Relaxed structures: Bi3SbS3Te3

In Bi3SbS3Te3, every Sb atom was replaced by P, Sc, Ga or As. Each began in the structure of Bi3SbS3Te3, and the atoms and the lattice relaxed within its symmetry.

Bi3SbS3Te3 (Pm), relaxed in r2SCAN+rVV10 (VASP):
{"group": "Pm", "cell": {"a": 7.215, "b": 4.163, "c": 10.326, "beta": 103.57}, "sites": [["Bi", "1a", 0.6093, 0, 0.8357], ["Bi", "1b", 0.109, 0.5, 0.8234], ["Bi", "1b", 0.9002, 0.5, 0.1794], ["S", "1a", 0.0048, 0, 0.0037], ["S", "1b", 0.2791, 0.5, 0.3124], ["S", "1b", 0.5016, 0.5, 0.0125], ["Sb", "1a", 0.386, 0, 0.18], ["Te", "1a", 0.2204, 0, 0.6442], ["Te", "1a", 0.7792, 0, 0.3571], ["Te", "1b", 0.7103, 0.5, 0.6516]]}

Bi3SbS3Te3 (Pm), relaxed in rev-vdW-DF2 (VASP):
{"group": "Pm", "cell": {"a": 7.243, "b": 4.18, "c": 10.168, "beta": 103.75}, "sites": [["Bi", "1a", 0.6086, 0, 0.8338], ["Bi", "1b", 0.1088, 0.5, 0.8197], ["Bi", "1b", 0.9018, 0.5, 0.1821], ["S", "1a", 0.0064, 0, 0.0031], ["S", "1b", 0.2797, 0.5, 0.3204], ["S", "1b", 0.4998, 0.5, 0.0135], ["Sb", "1a", 0.3856, 0, 0.1827], ["Te", "1a", 0.2201, 0, 0.6359], ["Te", "1a", 0.7821, 0, 0.3642], ["Te", "1b", 0.707, 0.5, 0.6447]]}

Bi3PS3Te3 (Pm), unstable to distortion according to a learned potential, relaxed in rev-vdW-DF2 (VASP):
{"group": "Pm", "cell": {"a": 7.132, "b": 4.062, "c": 10.16, "beta": 104.91}, "sites": [["Bi", "1a", 0.6038, 0, 0.8432], ["Bi", "1b", 0.1002, 0.5, 0.8163], ["Bi", "1b", 0.909, 0.5, 0.1791], ["P", "1a", 0.4101, 0, 0.1959], ["S", "1a", 0.9992, 0, 0.0036], ["S", "1b", 0.3165, 0.5, 0.3043], ["S", "1b", 0.5055, 0.5, 0.0252], ["Te", "1a", 0.2062, 0, 0.6283], ["Te", "1a", 0.7579, 0, 0.3593], ["Te", "1b", 0.6916, 0.5, 0.6447]]}

Bi3ScS3Te3 (Pm), relaxed in rev-vdW-DF2 (VASP):
{"group": "Pm", "cell": {"a": 7.23, "b": 4.102, "c": 10.139, "beta": 104.14}, "sites": [["Bi", "1a", 0.6052, 0, 0.8309], ["Bi", "1b", 0.1169, 0.5, 0.824], ["Bi", "1b", 0.9081, 0.5, 0.1911], ["S", "1a", 0.0333, 0, 0.0098], ["S", "1b", 0.2841, 0.5, 0.3052], ["S", "1b", 0.4839, 0.5, 0.0284], ["Sc", "1a", 0.3682, 0, 0.1719], ["Te", "1a", 0.2232, 0, 0.6341], ["Te", "1a", 0.7667, 0, 0.358], ["Te", "1b", 0.7104, 0.5, 0.6466]]}

Bi3GaS3Te3 (Pm), relaxed in rev-vdW-DF2 (VASP):
{"group": "Pm", "cell": {"a": 7.173, "b": 4.137, "c": 10.439, "beta": 107.54}, "sites": [["Bi", "1a", 0.617, 0, 0.8205], ["Bi", "1b", 0.12, 0.5, 0.8234], ["Bi", "1b", 0.88, 0.5, 0.1703], ["Ga", "1a", 0.3421, 0, 0.2326], ["S", "1a", 0.078, 0, 0.0338], ["S", "1b", 0.282, 0.5, 0.3387], ["S", "1b", 0.5226, 0.5, 0.9807], ["Te", "1a", 0.2108, 0, 0.6383], ["Te", "1a", 0.7373, 0, 0.3316], ["Te", "1b", 0.7101, 0.5, 0.6301]]}

Bi3AsS3Te3 (Pm), unstable to distortion according to a learned potential, relaxed in rev-vdW-DF2 (VASP):
{"group": "Pm", "cell": {"a": 7.151, "b": 4.109, "c": 10.137, "beta": 104.39}, "sites": [["As", "1a", 0.4, 0, 0.1871], ["Bi", "1a", 0.6055, 0, 0.8387], ["Bi", "1b", 0.1053, 0.5, 0.8194], ["Bi", "1b", 0.9102, 0.5, 0.1811], ["S", "1a", 0.0044, 0, 0.0038], ["S", "1b", 0.3011, 0.5, 0.3114], ["S", "1b", 0.4986, 0.5, 0.0224], ["Te", "1a", 0.211, 0, 0.6311], ["Te", "1a", 0.7666, 0, 0.3602], ["Te", "1b", 0.6973, 0.5, 0.6448]]}

Bi3GaS3Te3 (Pm), held on the lattice of Bi3SbS3Te3, relaxed in r2SCAN+rVV10 (VASP):
{"group": "Pm", "cell": {"a": 7.216, "b": 4.163, "c": 10.325, "beta": 103.57}, "sites": [["Bi", "1a", 0.6346, 0, 0.821], ["Bi", "1b", 0.143, 0.5, 0.8305], ["Bi", "1b", 0.8578, 0.5, 0.1679], ["Ga", "1a", 0.3137, 0, 0.2281], ["S", "1a", 0.0747, 0, 0.0338], ["S", "1b", 0.251, 0.5, 0.3303], ["S", "1b", 0.5275, 0.5, 0.9804], ["Te", "1a", 0.2476, 0, 0.6477], ["Te", "1a", 0.6952, 0, 0.3203], ["Te", "1b", 0.7549, 0.5, 0.6401]]}

Bi3GaS3Te3 (Pm), held on the lattice of Bi3SbS3Te3, relaxed in rev-vdW-DF2 (VASP):
{"group": "Pm", "cell": {"a": 7.244, "b": 4.18, "c": 10.167, "beta": 103.76}, "sites": [["Bi", "1a", 0.6276, 0, 0.8229], ["Bi", "1b", 0.1384, 0.5, 0.8266], ["Bi", "1b", 0.8653, 0.5, 0.1703], ["Ga", "1a", 0.3218, 0, 0.2265], ["S", "1a", 0.0715, 0, 0.03], ["S", "1b", 0.2578, 0.5, 0.3332], ["S", "1b", 0.5222, 0.5, 0.9857], ["Te", "1a", 0.2423, 0, 0.6392], ["Te", "1a", 0.7059, 0, 0.3285], ["Te", "1b", 0.7471, 0.5, 0.6371]]}
